Relaxed structures: Zn2SeTe

In Zn2SeTe, every Zn atom was replaced by Cd or Hg. Each began in the structure of Zn2SeTe, and the atoms and the lattice relaxed within its symmetry.

Hg2SeTe (P3m1), relaxed in PBEsol (VASP):
{"group": "P3m1", "cell": {"a": 4.477, "c": 7.333}, "sites": [["Hg", "1a", 0, 0, 0.514], ["Hg", "1c", "2/3", "1/3", 0.987], ["Se", "1a", 0, 0, 0.8768], ["Te", "1c", "2/3", "1/3", 0.3722]]}
